Relaxed structures: Ag3Sn

Films of Ag3Sn were cut with (0001) or (10-10) faces. Each has the bulk's composition, and bare surfaces. The in-plane lattice was held at the bulk's, and all atoms relaxed.

The (0001) surface of Ag3Sn (P63/mmc), 9.5 Å film, relaxed in r2SCAN:
16
Lattice="6.0317 0 0 -3.0159 5.2236 0 0 0 20.1128" pbc="T T F"
Sn 3.016 1.741 6.403
Ag 0 1.693 6.476
Ag -1.55 4.377 6.476
Ag 1.55 4.377 6.476
Sn 0 3.482 8.775
Ag 1.505 0.869 8.881
Ag 4.527 0.869 8.881
Ag 3.016 3.486 8.881
Ag 0 1.738 11.232
Ag -1.511 4.355 11.232
Ag 1.511 4.355 11.232
Sn 3.016 1.741 11.337
Ag 1.466 0.846 13.636
Ag 4.566 0.846 13.636
Ag 3.016 3.531 13.636
Sn 0 3.482 13.71

The (0001) surface of Ag3Sn (P63/mmc), 9.5 Å film, relaxed in PBEsol:
16
Lattice="5.9519 0 0 -2.9759 5.1545 0 0 0 20.1128" pbc="T T F"
Sn 2.976 1.718 6.437
Ag 0 1.679 6.506
Ag -1.521 4.315 6.506
Ag 1.521 4.315 6.506
Sn 0 3.436 8.798
Ag 1.482 0.856 8.889
Ag 4.469 0.856 8.889
Ag 2.976 3.443 8.889
Ag 0 1.712 11.224
Ag -1.494 4.299 11.224
Ag 1.494 4.299 11.224
Sn 2.976 1.718 11.315
Ag 1.454 0.84 13.607
Ag 4.497 0.84 13.607
Ag 2.976 3.475 13.607
Sn 0 3.436 13.676

The (10-10) surface of Ag3Sn (P63/mmc), 10.3 Å film, relaxed in r2SCAN:
16
Lattice="4.7862 0 0 0 6.0317 0 0 0 21.5904" pbc="T T F"
Sn 1.197 0 6.42
Ag 1.197 3.016 6.7
Ag 3.59 1.499 7.2
Ag 3.59 4.532 7.2
Ag 1.197 1.478 9.089
Ag 1.197 4.554 9.089
Ag 3.59 3.016 9.696
Sn 3.59 0 9.902
Sn 1.197 3.016 11.689
Ag 1.197 0 11.894
Ag 3.59 1.538 12.501
Ag 3.59 4.494 12.501
Ag 1.197 1.516 14.39
Ag 1.197 4.515 14.39
Ag 3.59 0 14.89
Sn 3.59 3.016 15.17

The (10-10) surface of Ag3Sn (P63/mmc), 10.3 Å film, relaxed in PBEsol:
16
Lattice="4.7413 0 0 0 5.9519 0 0 0 21.5904" pbc="T T F"
Sn 1.185 0 6.493
Ag 1.185 2.976 6.742
Ag 3.556 1.491 7.256
Ag 3.556 4.461 7.256
Ag 1.185 1.469 9.123
Ag 1.185 4.482 9.123
Ag 3.556 2.976 9.746
Sn 3.556 0 9.895
Sn 1.185 2.976 11.695
Ag 1.185 0 11.845
Ag 3.556 1.507 12.467
Ag 3.556 4.445 12.467
Ag 1.185 1.485 14.334
Ag 1.185 4.467 14.334
Ag 3.556 0 14.848
Sn 3.556 2.976 15.097
